Hf2TiS5Se (P3m1)

This crystal was built from Hf2SnS5Se (P3m1; itself made from HfS2 by substitution) by replacing Sn by Ti.

r2SCAN+D3(BJ): meta-GGA DFT (VASP), gave the structure
N12-SX: hybrid DFT (VASP), at the r2SCAN+D3(BJ) geometry
rev-vdW-DF2: plane-wave DFT (VASP), relaxed for itself
MN15-L: meta-GGA DFT (VASP), at the r2SCAN+D3(BJ) geometry

Computing times, on virtual CPUs of a shared Intel Xeon server
Method | k-points | One run
r2SCAN+D3(BJ) (VASP) | 8×8×2 | 3.6 min on 1 CPU
rev-vdW-DF2 (VASP) | 8×8×2 | 4 min on 1 CPU
MN15-L (VASP) | 8×8×2 | 27 min on 1 CPU
HSE06+D3(BJ) (VASP) | 5×5×1 | 9.7 min on 4 CPUs
N12-SX (VASP) | 5×5×1 | 9.8 min on 4 CPUs
One run is the wall time to compute the 9-atom cell from scratch, at fixed geometry with those k-points, plus any analysis of its bands, orbitals and charges, which differs between methods.

The formation energy's elemental references include the S8 molecule. Optical values are for the mean permittivity over polarisations, from direct transitions, broadened by 0.1 eV or more, and lack excitons, local fields and phonons. They have a k-mesh of their own (12×12×4), which can leave them a few per cent off. For N12-SX they come from the transitions of r2SCAN+D3(BJ), all moved by the difference between the direct gaps, which can jump by a few tenths of an eV where that gap changes its k-point or its bands. The onset of absorption is not the band gap. In tests on known crystals, it was typically 23% too low in PBEsol and 8% too low in r2SCAN. In tests on transparent crystals, the index at 589 nm was typically 11% too high in PBEsol and 6% too high in r2SCAN. In tests on known crystals, the index and extinction at 193 nm were typically 0.1 off, and at times 0.6. A method whose gap is too narrow can find absorption in a crystal that is really transparent at that wavelength. N12-SX is a screened hybrid of the Minnesota family, on a nonseparable gradient form that was fitted to molecules and solids. MN15-L is a nonseparable meta-GGA of the Minnesota family, fitted mostly to molecules. MN15-L typically makes a semiconductor's gap 0.5 eV too narrow.

The crystal is trigonal (P3m1). Its primitive cell in extended XYZ format, in Å:
9
Lattice="-1.7897 3.0998 0 -1.7897 -3.0998 0 0 0 17.5405" pbc="T T T"
S -1.79 1.033 4.328
S -1.79 -1.033 1.384
S -1.79 1.033 10.211
S -1.79 -1.033 7.23
S -1.79 1.033 16.258
Se -1.79 -1.033 13.282
Ti 0 0 0.051
Hf 0 0 5.779
Hf 0 0 11.639

Ti has 6 S at 2.46 Å.

Property | r2SCAN+D3(BJ) | N12-SX | rev-vdW-DF2 | MN15-L
Band gap (eV) | 0.25 | 0.71 | 0.02 | 0.39
Formation energy (eV/atom) | −1.709 | n/a | −1.555 | n/a
Volume per atom (Å³) | 21.62 | n/a | 21.38 | n/a
Onset of strong absorption (10 per μm), in eV | 1.79 | 2.13 | 1.38 | 1.95
Reflectance at 589 nm (%) | 39.8 | 33.4 | 44.2 | 37.2
Refractive index at 589 nm | 4.03 | 3.68 | 3.51 | 3.95
Extinction coefficient at 193 nm | 1.66 | 1.52 | 1.72 | 1.44

The r2SCAN+D3(BJ) gap is so narrow that the bands may be crossed or inverted.